Monoclinic AgBTe2 from first principles

This crystal was derived from CuBSe2 (C2/m) by replacing Cu by Ag, then replacing Se by Te.

Structure relaxed by r2SCAN in our DFT code. Relaxed separately: PBEsol (our DFT code), the machine-learned potential PET-MAD-S 1.6 and r2SCAN+D3(BJ) (our DFT code).

Computing times, on virtual CPUs of a shared Intel Xeon server
Method | k-points | One run
r2SCAN (our DFT code) | 6×6×10 | 3.3 min on 2 CPUs
PBEsol (our DFT code) | 6×6×10 | 3.6 min on 1 CPU
TM (VASP) | 6×6×10 | not given
r2SCAN+D3(BJ) (our DFT code) | 6×6×10 | 2.8 min on 1 CPU
HSE06 (our DFT code) | 5×5×8 | 1.8 min on 6 CPUs
HISS (our DFT code) | 5×5×8 | 2.3 min on 6 CPUs
PET-MAD-S 1.6 | n/a | under 1 s on 1 CPU
One run is the wall time to compute the 8-atom cell from scratch, at fixed geometry with those k-points, plus any analysis of its bands, orbitals and charges, which differs between methods.

The density of states is a broadened average over interpolated bands, and can be 20% or more from the value at the Fermi level itself.

data_AgBTe2
_symmetry_space_group_name_H-M 'C2/m'
_symmetry_Int_Tables_number 12
_cell_length_a 11.485
_cell_length_b 8.218
_cell_length_c 4.309
_cell_angle_alpha 90
_cell_angle_beta 101.51
_cell_angle_gamma 90
loop_
_atom_site_label
_atom_site_fract_x
_atom_site_fract_y
_atom_site_fract_z
B1 0.0421 0 0.3629
Ag1 0.25 0.25 0
Te1 0 0.2107 0
Te2 0.2409 0 0.5576

Property | r2SCAN | PBEsol | PET-MAD-S 1.6 | r2SCAN+D3(BJ)
Formation energy (eV/atom) | 0.074 | 0.116 | 0.058 | 0.093
Volume per atom (Å³) | 24.91 | 23.63 | 25.16 | 24.13
Bulk modulus (GPa) | n/a | 41 | 35 | n/a
Density of states at E_F (states/eV per atom) | 0.28 | 0.28 | n/a | 0.28
Shear modulus (GPa) | n/a | 19 | 17 | n/a
Debye temperature from elasticity (K) | n/a | 197 | 190 | n/a
Highest phonon at Γ (cm⁻¹) | 979 | 988 | 939 | n/a

It has no band gap in r2SCAN. It has none in HSE06 or HISS either.

At 0 K, r2SCAN finds no imaginary vibration at the zone centre. In r2SCAN it is unstable against its elements.